Relaxed structures: Sr2PbSnO6

In Sr2PbSnO6, a fraction x of the Sr atoms was replaced by Ca. Every composition used one cell of 20 atoms with 4 of these sites, and the atoms and the lattice relaxed.

Sr2PbSnO6 (P21/c), relaxed in GAM (VASP):
{"group": "P2_1/c", "cell": {"a": 5.9, "b": 5.994, "c": 10.241, "beta": 125.11}, "sites": [["O", "4e", 0.1673, 0.5321, 0.7574], ["O", "4e", 0.2586, 0.2005, 0.5464], ["O", "4e", 0.3515, 0.7146, 0.5489], ["Pb", "2a", 0, 0, 0], ["Sn", "2d", 0.5, 0, 0.5], ["Sr", "4e", 0.26, 0.5429, 0.2501]]}

Sr2PbSnO6 (P21/c), relaxed in r2SCANh (our DFT code):
{"group": "P2_1/c", "cell": {"a": 5.78, "b": 5.842, "c": 10.022, "beta": 125.14}, "sites": [["O", "4e", 0.1749, 0.5238, 0.7561], ["O", "4e", 0.2571, 0.2043, 0.5421], ["O", "4e", 0.3414, 0.7158, 0.5437], ["Pb", "2a", 0, 0, 0], ["Sn", "2d", 0.5, 0, 0.5], ["Sr", "4e", 0.2589, 0.5388, 0.2502]]}

Sr3CaPb2Sn2O12 (P1), relaxed in PBEsol (our DFT code):
20
Lattice="5.734 -0.0064 0.0006 -0.0065 5.8651 -0.0015 -5.7229 0.0043 8.1643" pbc="T T T"
Pb 0.002 0.016 0.016
Sn 2.873 2.931 0.022
O 1.714 4.596 0.44
O 1.169 1.808 0.472
Sr 2.819 0.267 2.042
O 3.526 2.747 1.986
Ca 0.089 3.258 2.038
O -0.53 5.561 2.091
O 1.079 1.734 3.598
O 1.646 4.676 3.676
Sn 0.001 0.008 4.065
Pb 2.872 2.926 4.058
O -1.687 1.149 4.444
O -1.139 4.19 4.501
O 0.539 0.203 6.065
Sr -0.067 2.677 6.12
Sr -2.789 5.575 6.121
O -3.382 3.087 6.179
O -1.754 1.227 7.774
O -1.205 4.122 7.763

Sr3CaPb2Sn2O12 (P1), relaxed in HSE06 (our DFT code):
20
Lattice="5.7304 -0.0041 0.0008 -0.0042 5.8388 -0.0014 -5.7191 0.0022 8.1555" pbc="T T T"
Pb 0.001 0.014 0.015
Sn 2.87 2.917 0.02
O 1.182 1.777 0.445
O 1.697 4.569 0.4
Sr 2.824 0.241 2.04
O 3.478 2.766 1.991
Ca 0.076 3.225 2.035
O -0.486 5.569 2.084
O 1.104 1.713 3.624
O 1.635 4.64 3.704
Sn 0.001 0.007 4.062
Pb 2.871 2.913 4.056
O -1.671 1.163 4.414
O -1.156 4.177 4.462
O 0.5 0.179 6.066
Sr -0.056 2.691 6.114
Sr -2.792 5.573 6.114
O -3.34 3.045 6.165
O -1.729 1.23 7.797
O -1.215 4.117 7.786

SrCaPbSnO6 (Pc), relaxed in PBEsol (our DFT code):
{"group": "Pc", "cell": {"a": 5.686, "b": 5.853, "c": 9.902, "beta": 124.99}, "sites": [["Ca", "2a", 0.2697, 0.3098, 0.2491], ["O", "2a", 0.1627, 0.2986, 0.7567], ["O", "2a", 0.2549, 0.0609, 0.0559], ["O", "2a", 0.355, 0.4705, 0.559], ["O", "2a", 0.6251, 0.0481, 0.4415], ["O", "2a", 0.7303, 0.4571, 0.9457], ["O", "2a", 0.862, 0.214, 0.2427], ["Pb", "2a", 0.0001, 0.2474, 0.499], ["Sn", "2a", 0.5015, 0.2488, 0.0006], ["Sr", "2a", 0.7387, 0.2051, 0.7497]]}

SrCaPbSnO6 (Pc), relaxed in GAM (VASP):
{"group": "Pc", "cell": {"a": 5.801, "b": 5.95, "c": 10.109, "beta": 124.97}, "sites": [["Ca", "2a", 0.2685, 0.3061, 0.2489], ["O", "2a", 0.1636, 0.3005, 0.7575], ["O", "2a", 0.256, 0.06, 0.0555], ["O", "2a", 0.3557, 0.4721, 0.5598], ["O", "2a", 0.6253, 0.0464, 0.4417], ["O", "2a", 0.7287, 0.4572, 0.9453], ["O", "2a", 0.8603, 0.214, 0.2419], ["Pb", "2a", 0.0004, 0.2485, 0.4992], ["Sn", "2a", 0.5013, 0.2495, 0.0004], ["Sr", "2a", 0.7403, 0.2072, 0.7497]]}

SrCaPbSnO6 (Pc), relaxed in r2SCAN+rVV10 (our DFT code):
{"group": "Pc", "cell": {"a": 5.678, "b": 5.833, "c": 9.882, "beta": 125.02}, "sites": [["Ca", "2a", 0.2677, 0.309, 0.2492], ["O", "2a", 0.1676, 0.2939, 0.7565], ["O", "2a", 0.2544, 0.0601, 0.0544], ["O", "2a", 0.3502, 0.4702, 0.5547], ["O", "2a", 0.6279, 0.0474, 0.4434], ["O", "2a", 0.7338, 0.4573, 0.9496], ["O", "2a", 0.8577, 0.2176, 0.2429], ["Pb", "2a", 0.9997, 0.2468, 0.4989], ["Sn", "2a", 0.5013, 0.2485, 0.0007], ["Sr", "2a", 0.7397, 0.2079, 0.7497]]}

SrCaPbSnO6 (Pc), relaxed in r2SCANh (our DFT code):
{"group": "Pc", "cell": {"a": 5.678, "b": 5.824, "c": 9.879, "beta": 125.01}, "sites": [["Ca", "2a", 0.2672, 0.3078, 0.2492], ["O", "2a", 0.1695, 0.2924, 0.7562], ["O", "2a", 0.2547, 0.0584, 0.0534], ["O", "2a", 0.3474, 0.4706, 0.5533], ["O", "2a", 0.6311, 0.0463, 0.4446], ["O", "2a", 0.7339, 0.4584, 0.9507], ["O", "2a", 0.8551, 0.219, 0.2432], ["Pb", "2a", 0.9997, 0.2468, 0.499], ["Sn", "2a", 0.5012, 0.2485, 0.0006], ["Sr", "2a", 0.7401, 0.2095, 0.7497]]}

SrCaPbSnO6 (Pc), relaxed in HSE06 (our DFT code):
{"group": "Pc", "cell": {"a": 5.682, "b": 5.827, "c": 9.89, "beta": 125.0}, "sites": [["Ca", "2a", 0.2672, 0.307, 0.2492], ["O", "2a", 0.1685, 0.2929, 0.7559], ["O", "2a", 0.2548, 0.0575, 0.0533], ["O", "2a", 0.3475, 0.4703, 0.5537], ["O", "2a", 0.6323, 0.0462, 0.4447], ["O", "2a", 0.7338, 0.4585, 0.9502], ["O", "2a", 0.855, 0.2185, 0.2436], ["Pb", "2a", 0.9997, 0.2472, 0.4991], ["Sn", "2a", 0.5011, 0.2486, 0.0006], ["Sr", "2a", 0.74, 0.2095, 0.7497]]}

SrCa3Pb2Sn2O12 (P1), relaxed in PBEsol (our DFT code):
20
Lattice="5.6318 -0.0036 -0.0033 -0.0036 5.8268 -0.0014 -5.6265 0.0016 8.077" pbc="T T T"
O 1.105 1.812 0.456
O 1.701 4.573 0.459
Sr 2.747 0.29 2.017
O 3.481 2.722 1.953
Ca 0.115 3.248 2.013
O -0.533 5.522 2.076
O 1.028 1.744 3.557
O 1.661 4.667 3.637
Pb -2.811 2.899 4.053
Sn 0.009 5.825 4.06
O -1.691 1.098 4.512
O -1.076 4.125 4.577
O 0.678 0.326 6.001
Ca -2.723 5.469 6.04
Ca -0.075 2.601 6.057
O -3.477 3.201 6.109
O -1.776 1.178 7.564
O -1.162 4.052 7.556
Pb 0.007 -0.002 8.048
Sn -2.817 2.903 8.055

SrCa3Pb2Sn2O12 (P1), relaxed in HSE06 (our DFT code):
20
Lattice="5.6295 -0.0026 -0.0008 -0.0027 5.8053 -0.0014 -5.6206 0.0007 8.0673" pbc="T T T"
O 1.118 1.787 0.437
O 1.694 4.562 0.419
Sr 2.752 0.27 2.017
O 3.442 2.734 1.96
Ca 0.103 3.221 2.011
O -0.499 5.531 2.068
O 1.05 1.729 3.576
O 1.651 4.639 3.659
Pb -2.809 2.89 4.048
Sn 0.013 -0.001 4.056
O -1.675 1.113 4.488
O -1.086 4.114 4.541
O 0.64 0.293 6.001
Ca -2.73 5.466 6.036
Ca -0.065 2.605 6.052
O -3.432 3.155 6.098
O -1.752 1.182 7.582
O -1.166 4.049 7.577
Pb 0.009 -0.002 8.043
Sn -2.813 2.893 8.049

Ca2PbSnO6 (P21/c), relaxed in r2SCANh (our DFT code):
{"group": "P2_1/c", "cell": {"a": 5.569, "b": 5.778, "c": 9.747, "beta": 124.83}, "sites": [["Ca", "4e", 0.2332, 0.5572, 0.2493], ["O", "4e", 0.1424, 0.692, 0.9422], ["O", "4e", 0.2506, 0.2047, 0.938], ["O", "4e", 0.3709, 0.5483, 0.7567], ["Pb", "2a", 0, 0, 0], ["Sn", "2d", 0.5, 0, 0.5]]}
